Relaxed structures: SiGe

In SiGe, every Ge atom was replaced by C or Sn. Each began in the structure of SiGe, and the atoms and the lattice relaxed within its symmetry.

SiGe (R-3m), relaxed in RPBE (GPAW):
{"group": "R-3m", "cell": {"a": 3.994, "c": 19.598}, "sites": [["Ge", "6c", 0, 0, 0.1892], ["Si", "6c", 0, 0, 0.3141]]}

SiSn (R-3m), relaxed in RPBE (GPAW):
{"group": "R-3m", "cell": {"a": 4.28, "c": 21.59}, "sites": [["Si", "6c", 0, 0, 0.3182], ["Sn", "6c", 0, 0, 0.1959]]}
